Relaxed structures: Ge4SSe2Te

The amount of Ga in Ge4SSe2Te was varied, by putting it in place of one Ge atom (next to 2 Se and 1 Te) in cells of 32, 16 and 8 atoms. In each cell the atoms and the lattice relaxed.

Ge4SSe2Te (Pm), relaxed in LDA (CP2K):
{"group": "Pm", "cell": {"a": 4.34, "b": 3.849, "c": 10.76, "beta": 90.55}, "sites": [["Ge", "1a", 0.5951, 0, 0.3738], ["Ge", "1a", 0.9387, 0, 0.8725], ["Ge", "1b", 0.1305, 0.5, 0.1259], ["Ge", "1b", 0.3735, 0.5, 0.6101], ["S", "1a", 0.4848, 0, 0.1566], ["Se", "1a", 0.9896, 0, 0.6395], ["Se", "1b", 0.9842, 0.5, 0.3559], ["Te", "1b", 0.5036, 0.5, 0.8657]]}

Ga substituting for Ge (next to 2 Se and 1 Te) in Ge4SSe2Te (Pm), 6.25% Ga, relaxed in rev-vdW-DF2 (VASP):
32
Lattice="0 8.8321 0.012 -7.7972 4.4161 0.006 0 -4.3213 11.2088" pbc="T T T"
Te -5.848 10.984 1.422
Te -1.942 2.196 1.473
Ge -7.77 4.088 1.463
Ge -3.926 4.088 1.463
Te -1.957 6.612 1.479
Te -5.848 6.662 1.509
Ge -0.008 4.173 1.656
Ge -3.89 8.589 1.662
Se -7.763 4.351 4.013
Se -3.933 4.351 4.013
Se -0.069 4.346 4.14
Se -3.829 8.762 4.146
Ge -1.908 1.664 4.27
Ge -5.848 6.092 4.289
Ge -1.991 6.08 4.276
Ga -5.848 1.755 4.439
Ge -7.778 2.721 7.047
Ge -3.918 2.721 7.047
Ge -0.004 2.689 7.075
Ge -3.894 7.105 7.081
Se -1.946 0.033 7.211
Se -1.952 4.449 7.217
Se -5.848 4.479 7.217
Se -5.848 8.839 7.249
S -7.787 2.254 9.435
S -3.909 2.254 9.435
S -0.019 2.262 9.457
S -3.88 6.678 9.463
Ge -5.848 0.671 9.742
Ge -1.969 0.67 9.728
Ge -1.929 5.086 9.734
Ge -5.848 5.123 9.774

Ga substituting for Ge (next to 2 Se and 1 Te) in Ge4SSe2Te (Pm), 6.25% Ga, relaxed in LDA (CP2K):
32
Lattice="0 8.5886 0.0078 -7.6662 4.2943 0.0039 0 -4.2069 10.8032" pbc="T T T"
Ge -7.651 4.012 1.341
Ge -3.849 4.012 1.341
Te -1.906 2.14 1.423
Te -1.927 6.434 1.427
Te -5.75 10.7 1.355
Ge -0.003 4.072 1.518
Te -5.75 6.466 1.466
Ge -3.83 8.367 1.522
Se -7.632 4.203 3.871
Se -3.867 4.203 3.871
Se -0.048 4.251 3.979
Se -3.785 8.545 3.983
Ge -1.871 1.608 4.198
Ga -5.75 1.692 4.242
Ge -5.75 5.89 4.236
Ge -1.963 5.902 4.202
Ge -7.646 2.624 6.752
Ge -3.854 2.624 6.752
Ge -0.001 2.597 6.787
Ge -3.832 6.891 6.791
Se -1.912 0.023 6.927
Se -1.921 4.318 6.931
Se -5.75 4.351 6.936
Se -5.75 8.593 6.957
S -7.653 2.196 9.11
S -3.846 2.196 9.11
S -0.022 2.207 9.133
S -3.811 6.501 9.137
Ge -5.75 0.639 9.428
Ge -1.944 0.644 9.42
Ge -1.89 4.938 9.423
Ge -5.75 4.98 9.47

Ga substituting for Ge (next to 2 Se and 1 Te) in Ge4SSe2Te (Pm), 12.5% Ga, relaxed in rev-vdW-DF2 (VASP):
16
Lattice="-3.9829 -4.0999 -0.0537 -3.9829 4.0999 0.0537 -3.9829 -0.2074 -11.6849" pbc="T T T"
Te -5.974 0.976 -10.388
Te -9.957 0.999 -10.264
Ge -7.979 -1.077 -9.948
Ge -7.953 3.023 -9.895
Se -7.992 -1.159 -7.384
Se -3.957 -1.159 -7.384
Ge -5.974 -3.395 -7.231
Ga -5.974 0.855 -7.09
Se -5.974 -3.361 -4.52
Se -5.974 0.753 -4.347
Ge -7.968 -1.079 -4.21
Ge -3.981 -1.079 -4.21
S -3.954 -1.247 -1.751
S -4.012 2.852 -1.697
Ge -5.974 1.219 -1.601
Ge -1.991 1.22 -1.559

Ga substituting for Ge (next to 2 Se and 1 Te) in Ge4SSe2Te (Pm), 12.5% Ga, relaxed in LDA (CP2K):
16
Lattice="-3.899 -4.0239 -0.0942 -3.899 4.0239 0.0942 -3.899 -0.3229 -11.3882" pbc="T T T"
Te -5.848 0.728 -10.092
Te -9.747 0.701 -10.002
Ge -7.781 -1.251 -9.728
Ge -7.815 2.773 -9.633
Se -7.768 -1.303 -7.192
Se -3.928 -1.303 -7.192
Ge -5.848 -3.074 -7.073
Ga -5.848 0.859 -6.92
Se -5.848 -3.248 -4.411
Se -5.848 0.749 -4.246
Ge -7.793 -1.038 -4.121
Ge -3.904 -1.038 -4.121
S -3.876 -1.244 -1.702
S -3.922 2.779 -1.608
Ge -5.848 1.164 -1.545
Ge -1.949 1.161 -1.519

Ga substituting for Ge (next to 2 Se and 1 Te) in Ge4SSe2Te (Pm), 25% Ga, relaxed in rev-vdW-DF2 (VASP):
8
Lattice="-3.9557 0 0 0 -4.0874 -0.1009 0 0.3212 11.6367" pbc="T T T"
Te -1.978 -2.954 1.302
Ge 0 -0.883 1.754
Se 0 -0.943 4.291
Ga -1.978 -2.901 4.403
Se -1.978 -3.033 7.15
Ge 0 -0.763 7.403
S 0 -0.983 9.881
Ge -1.978 -2.606 9.958

Ga substituting for Ge (next to 2 Se and 1 Te) in Ge4SSe2Te (Pm), 25% Ga, relaxed in LDA (CP2K):
8
Lattice="-3.8714 0 0 0 -3.9948 -0.0886 0 0.2853 11.3784" pbc="T T T"
Te -1.936 -2.888 1.274
Ge 0 -0.868 1.712
Se 0 -0.928 4.208
Ga -1.936 -2.85 4.318
Se -1.936 -2.972 6.992
Ge 0 -0.773 7.234
Ge -1.936 -2.586 9.747
S 0 -0.973 9.674
